Computed properties of CdZn5Te6 (Amm2)

This crystal was modelled from CdZn5O6 (Amm2; itself made from ZnO by substitution) by replacing O by Te.

Method
VASP relaxed the cell in PBE+D3(BJ), with PBE PAW potentials (Zn, Cd, Te), a 520 eV cutoff, Gaussian smearing of 0.02 eV. That geometry also served for r2SCAN+rVV10 (VASP). A copy was also relaxed with the machine-learned potential SevenNet-0+D3(BJ).

Computing times, on virtual CPUs of a shared server
Method | k-points | One run
PBE+D3(BJ) (VASP) | 5×3×5 | 4.2 min on 2 CPUs
r2SCAN+rVV10 (VASP) | 5×3×5 | 16 min on 8 CPUs
SevenNet-0+D3(BJ) | n/a | under 1 s on 1 CPU
One run is the wall time to compute the 12-atom cell from scratch, at fixed geometry with those k-points, plus any analysis of its bands, orbitals and charges, which differs between methods.

A machine-learned potential finds that this structure, once disturbed, distorts and gains at least 252 meV per atom. Spin-orbit coupling is left out of the properties listed below, though the crystal holds Te.

Structure
data_CdZn5Te6
_symmetry_space_group_name_H-M 'Amm2'
_symmetry_Int_Tables_number 38
_cell_length_a 7.157
_cell_length_b 4.469
_cell_length_c 23.187
_cell_angle_alpha 90
_cell_angle_beta 90
_cell_angle_gamma 90
loop_
_atom_site_label
_atom_site_fract_x
_atom_site_fract_y
_atom_site_fract_z
Te1 0.5 0 0.5561
Te2 0 0 0.1169
Te3 0.5 0 0.2234
Te4 0 0 0.7771
Te5 0.5 0 0.8893
Te6 0 0 0.4369
Zn1 0.5 0 0.0002
Zn2 0 0 0.6685
Zn3 0.5 0 0.6678
Zn4 0 0 0.3284
Zn5 0.5 0 0.3345
Cd1 0 0 0.0009

Zn has 3 Te at 2.52 to 2.59 Å; Cd has 3 Te at 2.68 to 2.69 Å.

Stability
At 0 K, SevenNet-0+D3(BJ) finds it unstable, with imaginary vibration at the zone centre (down to 51i cm⁻¹).

Properties
Property | PBE+D3(BJ) | SevenNet-0+D3(BJ) | r2SCAN+rVV10
Band gap (eV) | 0.00 | n/a | 0.34
Formation energy (eV/atom) | −0.071 | −0.130 | n/a
Volume per atom (Å³) | 30.90 | 33.65 | n/a

It has no band gap in PBE+D3(BJ).